Orthorhombic ZrMoN2 from first principles

The starting structure is a calculated one from the Alexandria database (agm005803139).

Our DFT code relaxed the cell in r2SCAN, with our DFT code's soft PAW datasets, plane waves to 500 eV, Gaussian smearing of 0.1 eV. That geometry also served for the hybrid HSE06 (our DFT code). A copy was also relaxed with PBEsol (our DFT code) and the machine-learned potential PET-MAD-S 1.6.

Computing times, on virtual CPUs of a shared AMD EPYC server
Method | k-points | One run
r2SCAN (our DFT code) | 6×10×3 | 71 s on 1 CPU
r2SCAN (VASP) | 6×10×3 | not given
PBEsol (our DFT code) | 6×10×3 | 40 s on 1 CPU
r2SCAN+SOC (our DFT code) | 6×10×3 | 89 s on 2 CPUs
HSE06 (our DFT code) | 6×10×3 | 67 s on 6 CPUs
PET-MAD-S 1.6 | n/a | under 1 s on 1 CPU
One run is the wall time to compute the 16-atom cell from scratch, at fixed geometry with those k-points, plus any analysis of its bands, orbitals and charges, which differs between methods.

HSE06 tends to make a metal's bands too wide and its moments too large, so a GGA is often nearer to measurement. The density of states is a broadened average over interpolated bands, and can be 20% or more from the value at the Fermi level itself.

Property | r2SCAN | HSE06 | PBEsol | PET-MAD-S 1.6
Formation energy (eV/atom) | −1.287 | n/a | −1.305 | −1.322
Volume per atom (Å³) | 11.01 | n/a | 10.78 | 11.03
Bulk modulus (GPa) | n/a | n/a | 304 | 259
Density of states within 0.4 eV of E_F (states/eV per atom) | 0.30 | 0.24 | 0.31 | n/a
Shear modulus (GPa) | n/a | n/a | 163 | 159
Debye temperature from elasticity (K) | n/a | n/a | 666 | 657
Highest phonon at Γ (cm⁻¹) | n/a | n/a | 678 | 660

It has no band gap in r2SCAN, and the states at the Fermi level are mainly Mo d and Zr d. It has none in HSE06 either.

At 0 K, PBEsol finds no imaginary vibration at the zone centre.

Orthorhombic, Pnma (No. 62), with a = 5.518 Å, b = 3.049 Å, c = 10.474 Å
N 4c (0.161, 1/4, 0.2453), 4c (0.277, 1/4, 0.4999)
Zr 4c (0.088, 1/4, 0.8481)
Mo 4c (0.430, 1/4, 0.0934)